Relaxed structures: Cu3Al

In Cu3Al, one Cu atom in 24 (next to 4 Al and 4 Cu) was replaced by Mg, Si or Cr. All runs used one cell of 32 atoms, in which the atoms and the lattice relaxed.

Cu3Al (Fm-3m), relaxed in HSEsol:
{"group": "Fm-3m", "cell": {"a": 5.78}, "sites": [["Al", "4b", 0, 0, 0.5], ["Cu", "4a", 0, 0, 0], ["Cu", "8c", 0.25, 0.25, 0.25]]}

Mg substituting for Cu (next to 4 Al and 4 Cu) in Cu3Al (Fm-3m), 1 in 24, relaxed in r2SCAN:
{"group": "F-43m", "cell": {"a": 11.637}, "sites": [["Al", "16e", 0.1242, 0.1242, 0.3758], ["Al", "16e", 0.1316, 0.1316, 0.8684], ["Cu", "4b", 0, 0, 0.5], ["Cu", "4c", 0.25, 0.25, 0.25], ["Cu", "4d", 0.25, 0.25, 0.75], ["Cu", "16e", 0.1246, 0.1246, 0.6246], ["Cu", "16e", 0.1279, 0.1279, 0.1279], ["Cu", "24f", 0, 0, 0.2471], ["Cu", "24g", 0.0018, 0.25, 0.25], ["Mg", "4a", 0, 0, 0]]}

Mg substituting for Cu (next to 4 Al and 4 Cu) in Cu3Al (Fm-3m), 1 in 24, relaxed in PBEsol:
{"group": "F-43m", "cell": {"a": 11.609}, "sites": [["Al", "16e", 0.1242, 0.1242, 0.3758], ["Al", "16e", 0.1317, 0.1317, 0.8683], ["Cu", "4b", 0, 0, 0.5], ["Cu", "4c", 0.25, 0.25, 0.25], ["Cu", "4d", 0.25, 0.25, 0.75], ["Cu", "16e", 0.1246, 0.1246, 0.6246], ["Cu", "16e", 0.1279, 0.1279, 0.1279], ["Cu", "24f", 0, 0, 0.2469], ["Cu", "24g", 0.0018, 0.25, 0.25], ["Mg", "4a", 0, 0, 0]]}

Mg substituting for Cu (next to 4 Al and 4 Cu) in Cu3Al (Fm-3m), 1 in 24, relaxed in r2SCAN+rVV10:
{"group": "F-43m", "cell": {"a": 11.599}, "sites": [["Al", "16e", 0.1242, 0.1242, 0.3758], ["Al", "16e", 0.1316, 0.1316, 0.8684], ["Cu", "4b", 0, 0, 0.5], ["Cu", "4c", 0.25, 0.25, 0.25], ["Cu", "4d", 0.25, 0.25, 0.75], ["Cu", "16e", 0.1246, 0.1246, 0.6246], ["Cu", "16e", 0.1278, 0.1278, 0.1278], ["Cu", "24f", 0, 0, 0.2471], ["Cu", "24g", 0.0018, 0.25, 0.25], ["Mg", "4a", 0, 0, 0]]}

Mg substituting for Cu (next to 4 Al and 4 Cu) in Cu3Al (Fm-3m), 1 in 24, relaxed in HSEsol:
{"group": "F-43m", "cell": {"a": 11.635}, "sites": [["Al", "16e", 0.1242, 0.1242, 0.3758], ["Al", "16e", 0.1319, 0.1319, 0.8681], ["Cu", "4b", 0, 0, 0.5], ["Cu", "4c", 0.25, 0.25, 0.25], ["Cu", "4d", 0.25, 0.25, 0.75], ["Cu", "16e", 0.1247, 0.1247, 0.6247], ["Cu", "16e", 0.1279, 0.1279, 0.1279], ["Cu", "24f", 0, 0, 0.2472], ["Cu", "24g", 0.0018, 0.25, 0.25], ["Mg", "4a", 0, 0, 0]]}

Mg substituting for Cu (next to 4 Al and 4 Cu) in Cu3Al (Fm-3m), 1 in 24, relaxed in HSE06:
{"group": "F-43m", "cell": {"a": 11.767}, "sites": [["Al", "16e", 0.1242, 0.1242, 0.3758], ["Al", "16e", 0.1319, 0.1319, 0.8681], ["Cu", "4b", 0, 0, 0.5], ["Cu", "4c", 0.25, 0.25, 0.25], ["Cu", "4d", 0.25, 0.25, 0.75], ["Cu", "16e", 0.1247, 0.1247, 0.6247], ["Cu", "16e", 0.1279, 0.1279, 0.1279], ["Cu", "24f", 0, 0, 0.2471], ["Cu", "24g", 0.0017, 0.25, 0.25], ["Mg", "4a", 0, 0, 0]]}

Si substituting for Cu (next to 4 Al and 4 Cu) in Cu3Al (Fm-3m), 1 in 24, relaxed in r2SCAN:
{"group": "F-43m", "cell": {"a": 11.585}, "sites": [["Al", "16e", 0.1247, 0.1247, 0.3753], ["Al", "16e", 0.1291, 0.1291, 0.8709], ["Cu", "4b", 0, 0, 0.5], ["Cu", "4c", 0.25, 0.25, 0.25], ["Cu", "4d", 0.25, 0.25, 0.75], ["Cu", "16e", 0.1229, 0.1229, 0.1229], ["Cu", "16e", 0.1252, 0.1252, 0.6252], ["Cu", "24f", 0, 0, 0.2508], ["Cu", "24g", 0.0019, 0.25, 0.25], ["Si", "4a", 0, 0, 0]]}

Si substituting for Cu (next to 4 Al and 4 Cu) in Cu3Al (Fm-3m), 1 in 24, relaxed in PBEsol:
{"group": "F-43m", "cell": {"a": 11.56}, "sites": [["Al", "16e", 0.1246, 0.1246, 0.3754], ["Al", "16e", 0.1293, 0.1293, 0.8707], ["Cu", "4b", 0, 0, 0.5], ["Cu", "4c", 0.25, 0.25, 0.25], ["Cu", "4d", 0.25, 0.25, 0.75], ["Cu", "16e", 0.1229, 0.1229, 0.1229], ["Cu", "16e", 0.1252, 0.1252, 0.6252], ["Cu", "24f", 0, 0, 0.2507], ["Cu", "24g", 0.0021, 0.25, 0.25], ["Si", "4a", 0, 0, 0]]}

Si substituting for Cu (next to 4 Al and 4 Cu) in Cu3Al (Fm-3m), 1 in 24, relaxed in r2SCAN+rVV10:
{"group": "F-43m", "cell": {"a": 11.548}, "sites": [["Al", "16e", 0.1247, 0.1247, 0.3753], ["Al", "16e", 0.1291, 0.1291, 0.8709], ["Cu", "4b", 0, 0, 0.5], ["Cu", "4c", 0.25, 0.25, 0.25], ["Cu", "4d", 0.25, 0.25, 0.75], ["Cu", "16e", 0.123, 0.123, 0.123], ["Cu", "16e", 0.1252, 0.1252, 0.6252], ["Cu", "24f", 0, 0, 0.2507], ["Cu", "24g", 0.0019, 0.25, 0.25], ["Si", "4a", 0, 0, 0]]}

Si substituting for Cu (next to 4 Al and 4 Cu) in Cu3Al (Fm-3m), 1 in 24, relaxed in HSEsol:
{"group": "F-43m", "cell": {"a": 11.58}, "sites": [["Al", "16e", 0.1247, 0.1247, 0.3753], ["Al", "16e", 0.1291, 0.1291, 0.8709], ["Cu", "4b", 0, 0, 0.5], ["Cu", "4c", 0.25, 0.25, 0.25], ["Cu", "4d", 0.25, 0.25, 0.75], ["Cu", "16e", 0.1231, 0.1231, 0.1231], ["Cu", "16e", 0.1251, 0.1251, 0.6251], ["Cu", "24f", 0, 0, 0.2507], ["Cu", "24g", 0.0018, 0.25, 0.25], ["Si", "4a", 0, 0, 0]]}

Si substituting for Cu (next to 4 Al and 4 Cu) in Cu3Al (Fm-3m), 1 in 24, relaxed in HSE06:
{"group": "F-43m", "cell": {"a": 11.709}, "sites": [["Al", "16e", 0.1247, 0.1247, 0.3753], ["Al", "16e", 0.1288, 0.1288, 0.8712], ["Cu", "4b", 0, 0, 0.5], ["Cu", "4c", 0.25, 0.25, 0.25], ["Cu", "4d", 0.25, 0.25, 0.75], ["Cu", "16e", 0.123, 0.123, 0.123], ["Cu", "16e", 0.1252, 0.1252, 0.6252], ["Cu", "24f", 0, 0, 0.2511], ["Cu", "24g", 0.0017, 0.25, 0.25], ["Si", "4a", 0, 0, 0]]}

Cr substituting for Cu (next to 4 Al and 4 Cu) in Cu3Al (Fm-3m), 1 in 24, spin-polarized, relaxed in r2SCAN:
{"group": "F-43m", "cell": {"a": 11.609}, "sites": [["Al", "16e", 0.1243, 0.1243, 0.3757], ["Al", "16e", 0.1291, 0.1291, 0.8709], ["Cr", "4a", 0, 0, 0], ["Cu", "4b", 0, 0, 0.5], ["Cu", "4c", 0.25, 0.25, 0.25], ["Cu", "4d", 0.25, 0.25, 0.75], ["Cu", "16e", 0.1245, 0.1245, 0.6245], ["Cu", "16e", 0.1276, 0.1276, 0.1276], ["Cu", "24f", 0, 0, 0.2464], ["Cu", "24g", 0.001, 0.25, 0.25]]}

Cr substituting for Cu (next to 4 Al and 4 Cu) in Cu3Al (Fm-3m), 1 in 24, spin-polarized, relaxed in PBEsol:
{"group": "F-43m", "cell": {"a": 11.564}, "sites": [["Al", "16e", 0.1242, 0.1242, 0.3758], ["Al", "16e", 0.1283, 0.1283, 0.8717], ["Cr", "4a", 0, 0, 0], ["Cu", "4b", 0, 0, 0.5], ["Cu", "4c", 0.25, 0.25, 0.25], ["Cu", "4d", 0.25, 0.25, 0.75], ["Cu", "16e", 0.1245, 0.1245, 0.6245], ["Cu", "16e", 0.1267, 0.1267, 0.1267], ["Cu", "24f", 0, 0, 0.246], ["Cu", "24g", 0.0011, 0.25, 0.25]]}

Cr substituting for Cu (next to 4 Al and 4 Cu) in Cu3Al (Fm-3m), 1 in 24, spin-polarized, relaxed in r2SCAN+rVV10:
{"group": "F-43m", "cell": {"a": 11.57}, "sites": [["Al", "16e", 0.1243, 0.1243, 0.3757], ["Al", "16e", 0.1291, 0.1291, 0.8709], ["Cr", "4a", 0, 0, 0], ["Cu", "4b", 0, 0, 0.5], ["Cu", "4c", 0.25, 0.25, 0.25], ["Cu", "4d", 0.25, 0.25, 0.75], ["Cu", "16e", 0.1245, 0.1245, 0.6245], ["Cu", "16e", 0.1276, 0.1276, 0.1276], ["Cu", "24f", 0, 0, 0.2464], ["Cu", "24g", 0.001, 0.25, 0.25]]}

Cr substituting for Cu (next to 4 Al and 4 Cu) in Cu3Al (Fm-3m), 1 in 24, spin-polarized, relaxed in HSEsol:
{"group": "F-43m", "cell": {"a": 11.611}, "sites": [["Al", "16e", 0.1244, 0.1244, 0.3756], ["Al", "16e", 0.1296, 0.1296, 0.8704], ["Cr", "4a", 0, 0, 0], ["Cu", "4b", 0, 0, 0.5], ["Cu", "4c", 0.25, 0.25, 0.25], ["Cu", "4d", 0.25, 0.25, 0.75], ["Cu", "16e", 0.1246, 0.1246, 0.6246], ["Cu", "16e", 0.128, 0.128, 0.128], ["Cu", "24f", 0, 0, 0.2467], ["Cu", "24g", 0.0009, 0.25, 0.25]]}
